Relaxed structures: In3Al4P4As3

In In3Al4P4As3, every In atom was replaced by Ga or Sb. Each began in the structure of In3Al4P4As3, and the atoms and the lattice relaxed within its symmetry.

In3Al4P4As3 (R3m), relaxed in r2SCAN+D3(BJ) (VASP):
{"group": "R3m", "cell": {"a": 4.034, "c": 69.58}, "sites": [["Al", "3a", 0, 0, 0.2858], ["Al", "3a", 0, 0, 0.429], ["Al", "3a", 0, 0, 0.8588], ["Al", "3a", 0, 0, 0.9991], ["As", "3a", 0, 0, 0.3941], ["As", "3a", 0, 0, 0.8239], ["As", "3a", 0, 0, 0.9639], ["In", "3a", 0, 0, 0.1422], ["In", "3a", 0, 0, 0.5721], ["In", "3a", 0, 0, 0.7123], ["P", "3a", 0, 0, 0.1056], ["P", "3a", 0, 0, 0.2521], ["P", "3a", 0, 0, 0.5354], ["P", "3a", 0, 0, 0.6758]]}

Sb3Al4P4As3 (R3m), relaxed in r2SCAN+D3(BJ) (VASP):
{"group": "R3m", "cell": {"a": 3.884, "c": 76.103}, "sites": [["Al", "3a", 0, 0, 0.1271], ["Al", "3a", 0, 0, 0.3632], ["Al", "3a", 0, 0, 0.5984], ["Al", "3a", 0, 0, 0.8375], ["As", "3a", 0, 0, 0.1602], ["As", "3a", 0, 0, 0.3966], ["As", "3a", 0, 0, 0.6319], ["P", "3a", 0, 0, 0.451], ["P", "3a", 0, 0, 0.6881], ["P", "3a", 0, 0, 0.869], ["P", "3a", 0, 0, 0.9232], ["Sb", "3a", 0, 0, 0.0827], ["Sb", "3a", 0, 0, 0.3179], ["Sb", "3a", 0, 0, 0.5534]]}

Ga3Al4P4As3 (Cm), held on the lattice of In3Al4P4As3, relaxed in PBE (VASP):
{"group": "Cm", "cell": {"a": 7.08, "b": 4.091, "c": 23.6, "beta": 95.75}, "sites": [["Al", "2a", 0.0706, 0.5, 0.7118], ["Al", "2a", 0.1415, 0, 0.4246], ["Al", "2a", 0.2154, 0.5, 0.1464], ["Al", "2a", 0.4996, 0.5, 0.9989], ["As", "2a", 0.0361, 0, 0.1083], ["As", "2a", 0.1071, 0.5, 0.8213], ["As", "2a", 0.1781, 0, 0.5341], ["Ga", "2a", 0.2866, 0, 0.86], ["Ga", "2a", 0.3576, 0.5, 0.5729], ["Ga", "2a", 0.4286, 0, 0.2857], ["P", "2a", 0.2504, 0.5, 0.251], ["P", "2a", 0.3218, 0, 0.9655], ["P", "2a", 0.3928, 0.5, 0.6784], ["P", "2a", 0.4638, 0, 0.3913]]}
